Relaxed structures: Cd2Zn2Se3Te

One point defect at a time was put into Cd2Zn2Se3Te: Te interstitial; Li interstitial. The perfect cell has 32 atoms. Its lattice was held, and the atoms relaxed.

Cd2Zn2Se3Te (Pm), relaxed in r2SCAN+rVV10:
{"group": "Pm", "cell": {"a": 6.955, "b": 4.218, "c": 7.295, "beta": 90.01}, "sites": [["Cd", "1a", 0.4868, 0, 0.3328], ["Cd", "1b", 0.5174, 0.5, 0.8349], ["Se", "1a", 0.106, 0, 0.331], ["Se", "1a", 0.6441, 0, 0.6602], ["Se", "1b", 0.6403, 0.5, 0.1743], ["Te", "1b", 0.1151, 0.5, 0.8348], ["Zn", "1a", 0.9947, 0, 0.6521], ["Zn", "1b", 0.9922, 0.5, 0.1799]]}

A neutral Te interstitial in Cd2Zn2Se3Te (Pm), 32-atom cell, relaxed in r2SCAN:
33
Lattice="-6.9832 0 -7.3374 6.9842 0 -7.3382 6.9837 -8.4838 -0.0004" pbc="T T T"
Se 4.73 -6.105 -13.618
Cd 3.445 -4.172 -12.351
Se 0.862 -0.035 -12.257
Zn 6.935 -4.152 -10.075
Se 4.589 -8.457 -9.891
Zn -0.034 -4.291 -9.908
Se 4.507 -4.148 -9.945
Zn 0.054 -0.028 -9.895
Se 11.428 -8.452 -9.844
Te 7.786 -6.239 -8.782
Te 0.885 -6.457 -8.715
Cd 3.687 -6.308 -8.705
Cd -3.407 -2.084 -8.692
Cd 10.582 -6.282 -8.638
Te 0.786 -2.216 -8.572
Cd 3.574 -2.1 -8.572
Te 7.791 -2.268 -8.392
Zn 0.148 -6.517 -6.18
Se 4.418 -6.217 -6.178
Zn 6.794 -5.899 -6.214
Se -2.504 -2.058 -6.202
Te 8.254 -7.996 -6.107
Se 4.546 -2.042 -6.131
Zn -0.126 -2.477 -6.044
Zn 6.967 -2.1 -5.916
Cd 3.552 -8.416 -4.979
Cd 10.852 -8.223 -5.039
Se 0.819 -4.499 -5.014
Cd 3.404 -4.081 -4.952
Se 7.781 -4.137 -4.874
Se 0.979 -1.199 -4.208
Se 4.518 -4.198 -2.589
Zn -0.143 -0.165 -2.336

A neutral Te interstitial in Cd2Zn2Se3Te (Pm), 32-atom cell, relaxed in PBEsol:
33
Lattice="-6.9259 0 -7.2805 6.928 0 -7.2825 6.9269 -8.4187 -0.001" pbc="T T T"
Se 4.684 -6.055 -13.507
Cd 3.43 -4.125 -12.253
Se 0.862 -0.042 -12.162
Zn 6.884 -4.098 -10.006
Se 4.469 -4.115 -9.861
Se 4.543 -8.393 -9.826
Se 11.33 -8.385 -9.77
Zn -0.029 -4.266 -9.833
Zn 0.053 -0.033 -9.824
Te 7.715 -6.193 -8.715
Te 0.879 -6.407 -8.639
Cd 3.657 -6.265 -8.638
Cd 10.486 -6.238 -8.563
Cd -3.37 -2.07 -8.626
Te 0.776 -2.2 -8.508
Cd 3.54 -2.081 -8.509
Te 7.737 -2.252 -8.329
Zn 6.74 -5.863 -6.165
Se -2.479 -2.029 -6.154
Te 8.166 -7.974 -6.12
Zn 0.147 -6.477 -6.127
Se 4.371 -6.158 -6.13
Se 4.505 -2.021 -6.087
Zn -0.108 -2.425 -5.988
Zn 6.911 -2.094 -5.866
Cd 10.731 -8.158 -5.01
Se 0.81 -4.461 -4.98
Cd 3.524 -8.34 -4.942
Cd 3.372 -4.039 -4.909
Se 7.732 -4.117 -4.836
Se 1.028 -1.208 -4.141
Se 4.478 -4.174 -2.565
Zn -0.141 -0.157 -2.325

A neutral Te interstitial in Cd2Zn2Se3Te (Pm), 32-atom cell, relaxed in r2SCAN+rVV10:
33
Lattice="-6.954 0 -7.2943 6.9552 0 -7.2954 6.9546 -8.4352 -0.0006" pbc="T T T"
Se 4.718 -6.045 -13.553
Cd 3.424 -4.129 -12.29
Se 0.862 -0.044 -12.177
Zn 6.906 -4.12 -10.023
Se 4.489 -4.118 -9.896
Se 4.572 -8.412 -9.834
Se 11.387 -8.404 -9.795
Zn -0.039 -4.285 -9.843
Zn 0.056 -0.041 -9.829
Te 0.89 -6.437 -8.67
Cd 3.679 -6.268 -8.657
Te 7.745 -6.206 -8.73
Cd 10.526 -6.252 -8.593
Cd -3.398 -2.074 -8.64
Te 0.785 -2.218 -8.52
Cd 3.558 -2.086 -8.523
Te 7.759 -2.271 -8.325
Zn 0.151 -6.504 -6.153
Zn 6.755 -5.865 -6.176
Se -2.479 -2.028 -6.166
Te 8.209 -7.962 -6.08
Se 4.388 -6.156 -6.139
Se 4.524 -2.002 -6.093
Zn -0.114 -2.471 -6.004
Zn 6.929 -2.096 -5.863
Cd 3.534 -8.35 -4.957
Cd 10.799 -8.137 -5.007
Se 0.814 -4.495 -4.988
Cd 3.374 -4.022 -4.922
Se 7.749 -4.122 -4.837
Se 1.016 -1.214 -4.17
Se 4.497 -4.176 -2.577
Zn -0.137 -0.183 -2.327

A neutral Li interstitial in Cd2Zn2Se3Te (Pm), 32-atom cell, relaxed in r2SCAN:
33
Lattice="-6.9832 0 -7.3374 6.9842 0 -7.3382 6.9837 -8.4838 -0.0004" pbc="T T T"
Se 4.479 -6.348 -13.497
Se 0.729 -0.095 -12.265
Cd 3.34 -4.274 -12.238
Zn -0.039 -4.274 -10.018
Zn 6.897 -4.274 -9.961
Se 4.457 -8.472 -9.894
Se 4.456 -4.274 -9.867
Se 4.457 -0.076 -9.894
Zn -0.087 -0.045 -9.927
Cd 10.497 -6.471 -8.647
Te 0.754 -6.383 -8.587
Cd 3.575 -6.377 -8.57
Te 7.715 -6.396 -8.614
Te 0.754 -2.166 -8.587
Cd 3.575 -2.171 -8.57
Cd -3.471 -2.077 -8.646
Li -1.37 -4.274 -7.389
Se -2.505 -2.2 -6.159
Se 4.429 -6.403 -6.087
Zn 6.882 -6.391 -6.074
Zn 6.882 -2.158 -6.074
Se 4.429 -2.146 -6.087
Zn -0.016 -6.492 -5.989
Zn -0.016 -2.057 -5.989
Se 0.703 -4.274 -4.966
Se 7.682 -4.274 -4.995
Cd -3.598 -0.061 -4.961
Cd 3.386 -0.004 -4.961
Se 7.712 -8.454 -4.928
Cd 3.371 -4.274 -4.936
Zn -0.088 -0.02 -2.589
Se 4.476 -4.274 -2.479
Te 0.731 -2.152 -1.276

A neutral Li interstitial in Cd2Zn2Se3Te (Pm), 32-atom cell, relaxed in PBEsol:
33
Lattice="-6.9259 0 -7.2805 6.928 0 -7.2825 6.9269 -8.4187 -0.001" pbc="T T T"
Se 4.435 -6.311 -13.388
Cd 3.325 -4.241 -12.156
Se 0.725 -0.094 -12.17
Zn -0.035 -4.241 -9.941
Zn 6.841 -4.241 -9.884
Se 4.413 -8.409 -9.812
Se 4.412 -4.241 -9.794
Se 4.413 -0.074 -9.812
Zn -0.086 -0.042 -9.85
Cd 10.419 -6.409 -8.576
Cd -3.435 -2.074 -8.575
Te 0.745 -6.335 -8.52
Cd 3.541 -6.327 -8.504
Te 7.656 -6.345 -8.549
Cd 3.541 -2.156 -8.504
Te 0.745 -2.148 -8.52
Li -1.314 -4.241 -7.333
Se -2.493 -2.172 -6.105
Se 4.39 -6.352 -6.042
Zn 6.833 -6.34 -6.031
Se 4.39 -2.131 -6.042
Zn 6.833 -2.143 -6.031
Zn -0.017 -6.441 -5.948
Zn -0.017 -2.042 -5.948
Se 7.63 -4.241 -4.96
Se 7.651 -8.388 -4.89
Se 0.691 -4.241 -4.933
Cd 3.337 -4.241 -4.907
Cd -3.571 -0.052 -4.916
Cd 3.356 -0.012 -4.917
Zn -0.087 -0.023 -2.568
Se 4.434 -4.241 -2.474
Te 0.728 -2.138 -1.266

A neutral Li interstitial in Cd2Zn2Se3Te (Pm), 32-atom cell, relaxed in r2SCAN+rVV10:
33
Lattice="-6.954 0 -7.2943 6.9552 0 -7.2954 6.9546 -8.4352 -0.0006" pbc="T T T"
Se 4.465 -6.314 -13.416
Cd 3.322 -4.25 -12.171
Se 0.726 -0.101 -12.193
Zn -0.037 -4.25 -9.964
Zn 6.866 -4.25 -9.907
Zn -0.087 -0.047 -9.868
Se 4.439 -8.423 -9.838
Se 4.436 -4.25 -9.812
Se 4.439 -0.077 -9.838
Te 7.683 -6.359 -8.566
Cd 10.452 -6.434 -8.595
Cd -3.457 -2.066 -8.594
Te 0.753 -6.345 -8.535
Cd 3.56 -6.34 -8.516
Te 0.753 -2.154 -8.535
Cd 3.56 -2.159 -8.516
Li -1.343 -4.25 -7.344
Se -2.491 -2.185 -6.12
Zn -0.013 -6.459 -5.951
Se 4.41 -6.365 -6.046
Zn 6.852 -6.353 -6.042
Se 4.41 -2.134 -6.046
Zn 6.852 -2.147 -6.042
Zn -0.013 -2.04 -5.951
Se 7.65 -4.25 -4.973
Se 7.68 -8.399 -4.899
Se 0.697 -4.25 -4.942
Cd 3.348 -4.25 -4.903
Cd -3.589 -0.064 -4.934
Cd 3.366 -0.001 -4.935
Zn -0.088 -0.017 -2.573
Se 4.459 -4.25 -2.467
Te 0.728 -2.141 -1.27
